Relaxed structures: MgLaPd

In MgLaPd, every Mg atom was replaced by Li or Cu. Each began in the structure of MgLaPd, and the atoms and the lattice relaxed within its symmetry.

MgLaPd (P-62m), relaxed in r2SCAN (VASP):
{"group": "P-62m", "cell": {"a": 7.75, "c": 4.152}, "sites": [["La", "3f", 0, 0.5822, 0], ["Mg", "3g", 0, 0.2329, 0.5], ["Pd", "1a", 0, 0, 0], ["Pd", "2d", "1/3", "2/3", 0.5]]}

MgLaPd (P-62m), relaxed in PBEsol (VASP):
{"group": "P-62m", "cell": {"a": 7.63, "c": 4.127}, "sites": [["La", "3f", 0, 0.5835, 0], ["Mg", "3g", 0, 0.2367, 0.5], ["Pd", "1a", 0, 0, 0], ["Pd", "2d", "1/3", "2/3", 0.5]]}

MgLaPd (P-62m), relaxed in optPBE-vdW (VASP):
{"group": "P-62m", "cell": {"a": 7.762, "c": 4.196}, "sites": [["La", "3f", 0, 0.584, 0], ["Mg", "3g", 0, 0.2355, 0.5], ["Pd", "1a", 0, 0, 0], ["Pd", "2d", "1/3", "2/3", 0.5]]}

LiLaPd (P-62m), relaxed in optPBE-vdW (VASP):
{"group": "P-62m", "cell": {"a": 7.486, "c": 4.246}, "sites": [["La", "3f", 0, 0.5875, 0], ["Li", "3g", 0, 0.2271, 0.5], ["Pd", "1a", 0, 0, 0], ["Pd", "2d", "1/3", "2/3", 0.5]]}

CuLaPd (P-62m), relaxed in r2SCAN (VASP):
{"group": "P-62m", "cell": {"a": 7.302, "c": 4.072}, "sites": [["Cu", "3g", 0, 0.2272, 0.5], ["La", "3f", 0, 0.5953, 0], ["Pd", "1a", 0, 0, 0], ["Pd", "2d", "1/3", "2/3", 0.5]]}

CuLaPd (P-62m), relaxed in PBEsol (VASP):
{"group": "P-62m", "cell": {"a": 7.153, "c": 4.074}, "sites": [["Cu", "3g", 0, 0.2276, 0.5], ["La", "3f", 0, 0.5934, 0], ["Pd", "1a", 0, 0, 0], ["Pd", "2d", "1/3", "2/3", 0.5]]}

CuLaPd (P-62m), relaxed in optPBE-vdW (VASP):
{"group": "P-62m", "cell": {"a": 7.444, "c": 4.039}, "sites": [["Cu", "3g", 0, 0.2398, 0.5], ["La", "3f", 0, 0.6001, 0], ["Pd", "1a", 0, 0, 0], ["Pd", "2d", "1/3", "2/3", 0.5]]}

LiLaPd (P-62m), held on the lattice of MgLaPd, relaxed in r2SCAN (VASP):
{"group": "P-62m", "cell": {"a": 7.749, "c": 4.152}, "sites": [["La", "3f", 0, 0.5885, 0], ["Li", "3g", 0, 0.2237, 0.5], ["Pd", "1a", 0, 0, 0], ["Pd", "2d", "1/3", "2/3", 0.5]]}

LiLaPd (P-62m), held on the lattice of MgLaPd, relaxed in PBEsol (VASP):
{"group": "P-62m", "cell": {"a": 7.63, "c": 4.127}, "sites": [["La", "3f", 0, 0.5894, 0], ["Li", "3g", 0, 0.2278, 0.5], ["Pd", "1a", 0, 0, 0], ["Pd", "2d", "1/3", "2/3", 0.5]]}

LiLaPd (P-62m), held on the lattice of MgLaPd, relaxed in optPBE-vdW (VASP):
{"group": "P-62m", "cell": {"a": 7.762, "c": 4.196}, "sites": [["La", "3f", 0, 0.5887, 0], ["Li", "3g", 0, 0.2258, 0.5], ["Pd", "1a", 0, 0, 0], ["Pd", "2d", "1/3", "2/3", 0.5]]}
